Relaxed structures: Hf3ZrO8

In Hf3ZrO8, one Hf atom in 12 (site 1 of 2) was replaced by Ti, V or Ge. All runs used one cell of 48 atoms, in which the atoms and the lattice relaxed.

Hf3ZrO8 (C2/m), relaxed in SG4 (VASP):
{"group": "C2/m", "cell": {"a": 9.641, "b": 6.42, "c": 4.821, "beta": 90.06}, "sites": [["Hf", "2a", 0, 0, 0], ["Hf", "4f", 0.25, 0.25, 0.5], ["O", "4i", 0.1529, 0.5, 0.6919], ["O", "4i", 0.1532, 0, 0.6961], ["O", "8j", 0.0977, 0.2476, 0.1955], ["Zr", "2b", 0, 0.5, 0]]}

Hf3ZrO8 (C2/m), relaxed in r2SCAN+D3(BJ) (our DFT code):
{"group": "C2/m", "cell": {"a": 9.664, "b": 6.451, "c": 4.836, "beta": 90.06}, "sites": [["Hf", "2a", 0, 0, 0], ["Hf", "4f", 0.25, 0.25, 0.5], ["O", "4i", 0.1523, 0.5, 0.6919], ["O", "4i", 0.1527, 0, 0.6954], ["O", "8j", 0.098, 0.2481, 0.1948], ["Zr", "2b", 0, 0.5, 0]]}

Ti substituting for Hf (site 1 of 2) in Hf3ZrO8 (C2/m), 1 in 12, relaxed in HSE06 (our DFT code):
{"group": "C2/m", "cell": {"a": 9.654, "b": 12.853, "c": 9.649, "beta": 90.03}, "sites": [["Hf", "2b", 0, 0.5, 0], ["Hf", "4h", 0, 0.2503, 0.5], ["Hf", "8j", 0.2483, 0.1244, 0.7533], ["Hf", "8j", 0.2484, 0.1243, 0.2489], ["O", "4i", 0.1478, 0, 0.8536], ["O", "4i", 0.151, 0.5, 0.846], ["O", "4i", 0.1543, 0.5, 0.3448], ["O", "4i", 0.1545, 0, 0.3489], ["O", "8j", 0.0937, 0.1165, 0.0951], ["O", "8j", 0.0969, 0.1258, 0.5986], ["O", "8j", 0.0975, 0.374, 0.0962], ["O", "8j", 0.0985, 0.3746, 0.5974], ["O", "8j", 0.1517, 0.2503, 0.3446], ["O", "8j", 0.1545, 0.2508, 0.8496], ["Ti", "2a", 0, 0, 0], ["Zr", "2c", 0, 0, 0.5], ["Zr", "2d", 0, 0.5, 0.5], ["Zr", "4g", 0, 0.2464, 0]]}

Ti substituting for Hf (site 1 of 2) in Hf3ZrO8 (C2/m), 1 in 12, relaxed in PBEsol (our DFT code):
{"group": "C2/m", "cell": {"a": 9.642, "b": 12.807, "c": 9.637, "beta": 90.05}, "sites": [["Hf", "2b", 0, 0.5, 0], ["Hf", "4h", 0, 0.2503, 0.5], ["Hf", "8j", 0.2484, 0.1245, 0.249], ["Hf", "8j", 0.2485, 0.1244, 0.7532], ["O", "4i", 0.1479, 0, 0.8534], ["O", "4i", 0.1508, 0.5, 0.8462], ["O", "4i", 0.154, 0.5, 0.3451], ["O", "4i", 0.1543, 0, 0.3489], ["O", "8j", 0.0943, 0.1166, 0.0956], ["O", "8j", 0.0973, 0.126, 0.5988], ["O", "8j", 0.0977, 0.3742, 0.0965], ["O", "8j", 0.0989, 0.3744, 0.5976], ["O", "8j", 0.1512, 0.2504, 0.3449], ["O", "8j", 0.1545, 0.2508, 0.8497], ["Ti", "2a", 0, 0, 0], ["Zr", "2c", 0, 0, 0.5], ["Zr", "2d", 0, 0.5, 0.5], ["Zr", "4g", 0, 0.2463, 0]]}

Ti substituting for Hf (site 1 of 2) in Hf3ZrO8 (C2/m), 1 in 12, relaxed in r2SCAN (our DFT code):
{"group": "C2/m", "cell": {"a": 9.662, "b": 12.857, "c": 9.656, "beta": 90.05}, "sites": [["Hf", "2b", 0, 0.5, 0], ["Hf", "4h", 0, 0.2503, 0.5], ["Hf", "8j", 0.2484, 0.1244, 0.7531], ["Hf", "8j", 0.2485, 0.1244, 0.249], ["O", "4i", 0.1478, 0, 0.8532], ["O", "4i", 0.1508, 0.5, 0.8461], ["O", "4i", 0.1544, 0.5, 0.3451], ["O", "4i", 0.1546, 0, 0.3489], ["O", "8j", 0.0944, 0.1166, 0.0956], ["O", "8j", 0.0973, 0.1262, 0.5988], ["O", "8j", 0.0978, 0.3745, 0.0966], ["O", "8j", 0.0988, 0.3742, 0.5977], ["O", "8j", 0.1512, 0.2503, 0.3448], ["O", "8j", 0.1547, 0.2508, 0.8496], ["Ti", "2a", 0, 0, 0], ["Zr", "2c", 0, 0, 0.5], ["Zr", "2d", 0, 0.5, 0.5], ["Zr", "4g", 0, 0.2464, 0]]}

Ti substituting for Hf (site 1 of 2) in Hf3ZrO8 (C2/m), 1 in 12, relaxed in r2SCAN+D3(BJ) (our DFT code):
{"group": "C2/m", "cell": {"a": 9.64, "b": 12.841, "c": 9.633, "beta": 90.04}, "sites": [["Hf", "2b", 0, 0.5, 0], ["Hf", "4h", 0, 0.2503, 0.5], ["Hf", "8j", 0.2484, 0.1244, 0.7532], ["Hf", "8j", 0.2485, 0.1244, 0.249], ["O", "4i", 0.1477, 0, 0.8534], ["O", "4i", 0.1507, 0.5, 0.8461], ["O", "4i", 0.1544, 0.5, 0.3451], ["O", "4i", 0.1546, 0, 0.349], ["O", "8j", 0.0943, 0.1166, 0.0957], ["O", "8j", 0.0973, 0.1262, 0.5989], ["O", "8j", 0.0978, 0.3745, 0.0966], ["O", "8j", 0.0989, 0.3742, 0.5977], ["O", "8j", 0.1512, 0.2504, 0.3448], ["O", "8j", 0.1548, 0.2508, 0.8497], ["Ti", "2a", 0, 0, 0], ["Zr", "2c", 0, 0, 0.5], ["Zr", "2d", 0, 0.5, 0.5], ["Zr", "4g", 0, 0.2464, 0]]}

V substituting for Hf (site 1 of 2) in Hf3ZrO8 (C2/m), 1 in 12, spin-polarized, relaxed in HSE06 (our DFT code):
{"group": "C2/m", "cell": {"a": 9.635, "b": 12.862, "c": 9.633, "beta": 90.08}, "sites": [["Hf", "2b", 0, 0.5, 0], ["Hf", "4h", 0, 0.2508, 0.5], ["Hf", "8j", 0.2476, 0.124, 0.7519], ["Hf", "8j", 0.2477, 0.1251, 0.2459], ["O", "4i", 0.1419, 0, 0.1411], ["O", "4i", 0.1506, 0.5, 0.1546], ["O", "4i", 0.1548, 0, 0.6506], ["O", "4i", 0.1561, 0.5, 0.6565], ["O", "8j", 0.094, 0.1173, 0.9047], ["O", "8j", 0.0959, 0.1258, 0.4005], ["O", "8j", 0.0985, 0.3748, 0.4029], ["O", "8j", 0.0989, 0.3745, 0.9044], ["O", "8j", 0.1524, 0.2512, 0.6555], ["O", "8j", 0.154, 0.2513, 0.1507], ["V", "2a", 0, 0, 0], ["Zr", "2c", 0, 0, 0.5], ["Zr", "2d", 0, 0.5, 0.5], ["Zr", "4g", 0, 0.2456, 0]]}

V substituting for Hf (site 1 of 2) in Hf3ZrO8 (C2/m), 1 in 12, spin-polarized, relaxed in PBEsol (our DFT code):
{"group": "C2/m", "cell": {"a": 9.627, "b": 12.809, "c": 9.623, "beta": 90.06}, "sites": [["Hf", "2b", 0, 0.5, 0], ["Hf", "4h", 0, 0.2507, 0.5], ["Hf", "8j", 0.2478, 0.1241, 0.7517], ["Hf", "8j", 0.2482, 0.125, 0.2461], ["O", "4i", 0.1423, 0, 0.1414], ["O", "4i", 0.1501, 0.5, 0.1546], ["O", "4i", 0.1549, 0, 0.6503], ["O", "4i", 0.1557, 0.5, 0.656], ["O", "8j", 0.0947, 0.1171, 0.9038], ["O", "8j", 0.0963, 0.126, 0.4001], ["O", "8j", 0.0988, 0.3745, 0.4026], ["O", "8j", 0.0991, 0.3746, 0.9043], ["O", "8j", 0.152, 0.2513, 0.6552], ["O", "8j", 0.1539, 0.2511, 0.1507], ["V", "2a", 0, 0, 0], ["Zr", "2c", 0, 0, 0.5], ["Zr", "2d", 0, 0.5, 0.5], ["Zr", "4g", 0, 0.245, 0]]}

V substituting for Hf (site 1 of 2) in Hf3ZrO8 (C2/m), 1 in 12, spin-polarized, relaxed in r2SCAN (our DFT code):
{"group": "C2/m", "cell": {"a": 9.645, "b": 12.865, "c": 9.641, "beta": 90.06}, "sites": [["Hf", "2b", 0, 0.5, 0], ["Hf", "4h", 0, 0.2507, 0.5], ["Hf", "8j", 0.2478, 0.1241, 0.7518], ["Hf", "8j", 0.248, 0.1252, 0.2462], ["O", "4i", 0.142, 0, 0.1415], ["O", "4i", 0.1503, 0.5, 0.1545], ["O", "4i", 0.155, 0, 0.6505], ["O", "4i", 0.1563, 0.5, 0.6561], ["O", "8j", 0.0947, 0.1176, 0.9039], ["O", "8j", 0.0962, 0.1262, 0.4001], ["O", "8j", 0.0987, 0.3744, 0.4025], ["O", "8j", 0.0992, 0.375, 0.904], ["O", "8j", 0.152, 0.2512, 0.6552], ["O", "8j", 0.1543, 0.2512, 0.1508], ["V", "2a", 0, 0, 0], ["Zr", "2c", 0, 0, 0.5], ["Zr", "2d", 0, 0.5, 0.5], ["Zr", "4g", 0, 0.2455, 0]]}

V substituting for Hf (site 1 of 2) in Hf3ZrO8 (C2/m), 1 in 12, spin-polarized, relaxed in r2SCAN+D3(BJ) (our DFT code):
{"group": "C2/m", "cell": {"a": 9.623, "b": 12.848, "c": 9.618, "beta": 90.06}, "sites": [["Hf", "2b", 0, 0.5, 0], ["Hf", "4h", 0, 0.2507, 0.5], ["Hf", "8j", 0.2478, 0.1241, 0.7518], ["Hf", "8j", 0.248, 0.1251, 0.2462], ["O", "4i", 0.1421, 0, 0.1415], ["O", "4i", 0.1502, 0.5, 0.1546], ["O", "4i", 0.1551, 0, 0.6504], ["O", "4i", 0.1562, 0.5, 0.656], ["O", "8j", 0.0947, 0.1174, 0.9039], ["O", "8j", 0.0962, 0.1262, 0.4], ["O", "8j", 0.0988, 0.3744, 0.4025], ["O", "8j", 0.0992, 0.3749, 0.9041], ["O", "8j", 0.152, 0.2512, 0.6552], ["O", "8j", 0.1543, 0.2512, 0.1507], ["V", "2a", 0, 0, 0], ["Zr", "2c", 0, 0, 0.5], ["Zr", "2d", 0, 0.5, 0.5], ["Zr", "4g", 0, 0.2455, 0]]}

Ge substituting for Hf (site 1 of 2) in Hf3ZrO8 (C2/m), 1 in 12, relaxed in HSE06 (our DFT code):
{"group": "C2/m", "cell": {"a": 9.632, "b": 12.844, "c": 9.627, "beta": 90.01}, "sites": [["Ge", "2a", 0, 0, 0], ["Hf", "2b", 0, 0.5, 0], ["Hf", "4h", 0, 0.251, 0.5], ["Hf", "8j", 0.2466, 0.1239, 0.2478], ["Hf", "8j", 0.2467, 0.1244, 0.7546], ["O", "4i", 0.1447, 0, 0.8572], ["O", "4i", 0.1506, 0.5, 0.8458], ["O", "4i", 0.1545, 0, 0.3494], ["O", "4i", 0.1552, 0.5, 0.343], ["O", "8j", 0.0921, 0.113, 0.094], ["O", "8j", 0.0967, 0.1261, 0.5987], ["O", "8j", 0.0976, 0.3736, 0.0958], ["O", "8j", 0.0993, 0.3749, 0.5972], ["O", "8j", 0.1511, 0.2506, 0.3431], ["O", "8j", 0.1552, 0.2515, 0.8507], ["Zr", "2c", 0, 0, 0.5], ["Zr", "2d", 0, 0.5, 0.5], ["Zr", "4g", 0, 0.2466, 0]]}

Ge substituting for Hf (site 1 of 2) in Hf3ZrO8 (C2/m), 1 in 12, relaxed in PBEsol (our DFT code):
{"group": "C2/m", "cell": {"a": 9.621, "b": 12.806, "c": 9.615, "beta": 90.03}, "sites": [["Ge", "2a", 0, 0, 0], ["Hf", "2b", 0, 0.5, 0], ["Hf", "4h", 0, 0.2511, 0.5], ["Hf", "8j", 0.2466, 0.124, 0.2478], ["Hf", "8j", 0.2469, 0.1245, 0.7542], ["O", "4i", 0.1452, 0, 0.8567], ["O", "4i", 0.1507, 0.5, 0.8462], ["O", "4i", 0.1542, 0, 0.3494], ["O", "4i", 0.1551, 0.5, 0.3434], ["O", "8j", 0.0926, 0.1135, 0.0948], ["O", "8j", 0.0973, 0.1263, 0.5987], ["O", "8j", 0.0975, 0.3739, 0.0964], ["O", "8j", 0.0996, 0.3747, 0.5975], ["O", "8j", 0.1506, 0.2508, 0.3434], ["O", "8j", 0.1554, 0.2515, 0.8508], ["Zr", "2c", 0, 0, 0.5], ["Zr", "2d", 0, 0.5, 0.5], ["Zr", "4g", 0, 0.247, 0]]}

Ge substituting for Hf (site 1 of 2) in Hf3ZrO8 (C2/m), 1 in 12, relaxed in r2SCAN (our DFT code):
{"group": "C2/m", "cell": {"a": 9.638, "b": 12.848, "c": 9.631, "beta": 90.03}, "sites": [["Ge", "2a", 0, 0, 0], ["Hf", "2b", 0, 0.5, 0], ["Hf", "4h", 0, 0.2511, 0.5], ["Hf", "8j", 0.2466, 0.1239, 0.2477], ["Hf", "8j", 0.2468, 0.1244, 0.7545], ["O", "4i", 0.1445, 0, 0.8572], ["O", "4i", 0.1505, 0.5, 0.846], ["O", "4i", 0.1546, 0, 0.3494], ["O", "4i", 0.1555, 0.5, 0.3432], ["O", "8j", 0.0924, 0.1128, 0.0945], ["O", "8j", 0.0972, 0.1265, 0.599], ["O", "8j", 0.0977, 0.374, 0.0963], ["O", "8j", 0.0997, 0.3745, 0.5976], ["O", "8j", 0.1506, 0.2507, 0.3432], ["O", "8j", 0.1556, 0.2515, 0.8509], ["Zr", "2c", 0, 0, 0.5], ["Zr", "2d", 0, 0.5, 0.5], ["Zr", "4g", 0, 0.2466, 0]]}

Ge substituting for Hf (site 1 of 2) in Hf3ZrO8 (C2/m), 1 in 12, relaxed in SG4 (VASP):
{"group": "C2/m", "cell": {"a": 9.594, "b": 12.779, "c": 9.586, "beta": 90.03}, "sites": [["Ge", "2a", 0, 0, 0], ["Hf", "2b", 0, 0.5, 0], ["Hf", "4h", 0, 0.251, 0.5], ["Hf", "8j", 0.2468, 0.124, 0.2479], ["Hf", "8j", 0.2471, 0.1245, 0.7541], ["O", "4i", 0.1455, 0, 0.8561], ["O", "4i", 0.1507, 0.5, 0.846], ["O", "4i", 0.1549, 0, 0.3492], ["O", "4i", 0.1556, 0.5, 0.3434], ["O", "8j", 0.0929, 0.1134, 0.095], ["O", "8j", 0.0974, 0.1267, 0.5988], ["O", "8j", 0.0975, 0.3743, 0.0966], ["O", "8j", 0.0996, 0.3743, 0.5976], ["O", "8j", 0.1506, 0.2507, 0.3433], ["O", "8j", 0.156, 0.2514, 0.8506], ["Zr", "2c", 0, 0, 0.5], ["Zr", "2d", 0, 0.5, 0.5], ["Zr", "4g", 0, 0.247, 0]]}

Ge substituting for Hf (site 1 of 2) in Hf3ZrO8 (C2/m), 1 in 12, relaxed in r2SCAN+D3(BJ) (our DFT code):
{"group": "C2/m", "cell": {"a": 9.615, "b": 12.832, "c": 9.608, "beta": 90.03}, "sites": [["Ge", "2a", 0, 0, 0], ["Hf", "2b", 0, 0.5, 0], ["Hf", "4h", 0, 0.2511, 0.5], ["Hf", "8j", 0.2465, 0.1239, 0.2477], ["Hf", "8j", 0.2467, 0.1244, 0.7545], ["O", "4i", 0.1444, 0, 0.8573], ["O", "4i", 0.1504, 0.5, 0.846], ["O", "4i", 0.1546, 0, 0.3495], ["O", "4i", 0.1554, 0.5, 0.3432], ["O", "8j", 0.0924, 0.1127, 0.0945], ["O", "8j", 0.0973, 0.1265, 0.599], ["O", "8j", 0.0977, 0.374, 0.0963], ["O", "8j", 0.0998, 0.3745, 0.5976], ["O", "8j", 0.1505, 0.2507, 0.3432], ["O", "8j", 0.1557, 0.2515, 0.851], ["Zr", "2c", 0, 0, 0.5], ["Zr", "2d", 0, 0.5, 0.5], ["Zr", "4g", 0, 0.2466, 0]]}
